Relaxed structures: Lu4B3C4

One point defect at a time was put into Lu4B3C4: C vacancy (site 1 of 2); Lu vacancy (11-fold site); Lu vacancy (5-fold site). The perfect cell has 44 atoms. Its lattice was held, and the atoms relaxed.

Lu4B3C4 (P2/m), relaxed in PBEsol:
{"group": "P2/m", "cell": {"a": 3.362, "b": 3.443, "c": 11.668, "beta": 98.19}, "sites": [["B", "1a", 0, 0, 0], ["B", "2n", 0.2695, 0.5, 0.5396], ["C", "2m", 0.0662, 0, 0.1279], ["C", "2n", 0.334, 0.5, 0.6695], ["Lu", "2m", 0.1752, 0, 0.349], ["Lu", "2n", 0.4272, 0.5, 0.8586]]}

A neutral C vacancy (site 1 of 2) in Lu4B3C4 (P2/m), 44-atom cell, relaxed in PBEsol:
43
Lattice="-0.0042 6.8843 0.1522 6.7246 -3.4354 -0.1946 -1.8661 0.2534 -11.5145" pbc="T T T"
B 1.51 0.257 -11.572
B 1.474 3.699 -11.494
C 1.504 0.224 -10.08
C 4.874 3.67 -10.076
Lu 3.175 -1.519 -10.029
Lu 3.173 1.965 -9.952
C 1.521 3.666 -10.004
Lu -0.146 1.919 -9.896
Lu -0.148 5.404 -9.819
C 3.248 -1.53 -7.843
C 3.246 1.879 -7.767
C -0.142 1.909 -7.707
Lu 1.554 0.168 -7.554
Lu 4.915 3.614 -7.56
C -0.144 5.318 -7.632
Lu 1.559 3.61 -7.478
Lu 4.923 0.166 -7.365
B 3.252 -1.58 -6.331
B 3.25 1.862 -6.255
B -0.094 1.861 -6.196
B -0.096 5.298 -6.12
B 4.958 -1.589 -5.428
B 4.956 1.833 -5.353
B 1.596 1.84 -5.32
B 1.593 5.283 -5.243
Lu 3.308 0.092 -4.09
Lu -0.059 0.089 -4.011
Lu -0.07 3.532 -3.971
Lu 3.291 3.535 -4.01
C 4.984 -1.642 -3.929
C 4.982 1.821 -3.853
C 1.621 1.809 -3.815
C 1.619 5.247 -3.739
Lu 5.019 -1.692 -1.75
Lu 5.017 1.774 -1.673
Lu 1.663 1.75 -1.628
Lu 1.661 5.211 -1.551
C -0.015 0.033 -1.484
C 3.326 0.036 -1.528
C 3.354 3.478 -1.451
C -0.018 3.475 -1.428
B 0.003 0 -0.008
B 0.001 3.444 0.013

A neutral Lu vacancy (11-fold site) in Lu4B3C4 (P2/m), 44-atom cell, relaxed in PBEsol:
43
Lattice="-0.0042 6.8843 0.1522 6.7246 -3.4354 -0.1946 -1.8661 0.2534 -11.5145" pbc="T T T"
B 1.498 0.256 -11.526
B 1.492 3.698 -11.455
B 4.854 3.702 -11.527
C 4.868 0.234 -10.47
Lu 3.217 -1.491 -9.976
C 1.521 0.223 -10.044
C 1.502 3.665 -9.975
C 4.873 3.669 -10.048
Lu 3.215 1.934 -9.9
Lu -0.186 1.947 -9.837
Lu -0.189 5.374 -9.761
C 3.197 -1.614 -7.785
C 3.195 1.961 -7.706
C -0.087 1.825 -7.649
C -0.09 5.4 -7.57
Lu 1.658 0.168 -7.547
Lu 1.456 3.61 -7.464
Lu 4.916 3.612 -7.478
B 3.272 -1.604 -6.323
B -0.107 1.825 -6.185
B 3.27 1.886 -6.246
B -0.109 5.335 -6.108
B 4.952 -1.671 -5.438
B 4.95 1.916 -5.359
B 1.6 1.833 -5.295
B 1.598 5.289 -5.219
Lu 3.296 0.092 -4.086
Lu -0.058 0.089 -4.012
Lu -0.062 3.532 -3.982
Lu 3.291 3.534 -3.984
C 4.976 -1.639 -3.947
C 4.974 1.818 -3.871
C 1.629 1.796 -3.801
C 1.627 5.26 -3.724
Lu 5.028 -1.673 -1.755
Lu 5.026 1.755 -1.68
Lu 1.654 1.765 -1.616
C -0.025 3.48 -1.65
C 3.349 0.035 -1.487
Lu 1.652 5.195 -1.54
C -0.019 0.032 -1.448
C 3.338 3.477 -1.417
B -0.006 3.448 -0.197

A neutral Lu vacancy (5-fold site) in Lu4B3C4 (P2/m), 44-atom cell, relaxed in PBEsol:
43
Lattice="-0.0042 6.8843 0.1522 6.7246 -3.4354 -0.1946 -1.8661 0.2534 -11.5145" pbc="T T T"
B 1.462 0.311 -11.561
B 1.46 3.644 -11.488
B -1.834 3.749 -11.427
B -1.836 7.084 -11.354
Lu 3.193 -1.495 -10.165
C 1.512 0.225 -10.082
C 4.876 0.229 -10.141
C 4.874 3.668 -10.065
C 1.51 3.665 -10.006
Lu -0.163 1.941 -9.911
Lu 3.196 1.944 -9.943
Lu -0.173 5.383 -9.816
C 3.224 -1.545 -7.896
Lu 4.913 0.163 -7.65
C -0.117 1.893 -7.719
C 3.237 1.895 -7.747
Lu 1.559 0.164 -7.588
Lu 4.911 3.624 -7.574
C -0.142 5.334 -7.613
Lu 1.556 3.616 -7.511
B 3.22 -1.578 -6.401
B -0.058 1.86 -6.229
B 3.275 1.862 -6.244
B -0.125 5.301 -6.112
B 4.954 -1.598 -5.477
B 1.57 1.84 -5.301
B 4.956 1.843 -5.342
B 1.62 5.283 -5.238
C 4.978 -1.63 -4.014
Lu -0.079 0.083 -3.957
Lu 3.318 0.098 -4.017
Lu -0.081 3.534 -3.881
Lu 3.316 3.526 -3.941
C 1.596 1.807 -3.803
C 4.986 1.81 -3.83
C 1.648 5.249 -3.74
Lu 1.509 1.758 -1.593
Lu 5.023 1.761 -1.625
C 3.275 0.154 -1.495
Lu 1.81 5.201 -1.527
C 0.055 -0.087 -1.443
C 3.273 3.359 -1.424
C 0.053 3.593 -1.362
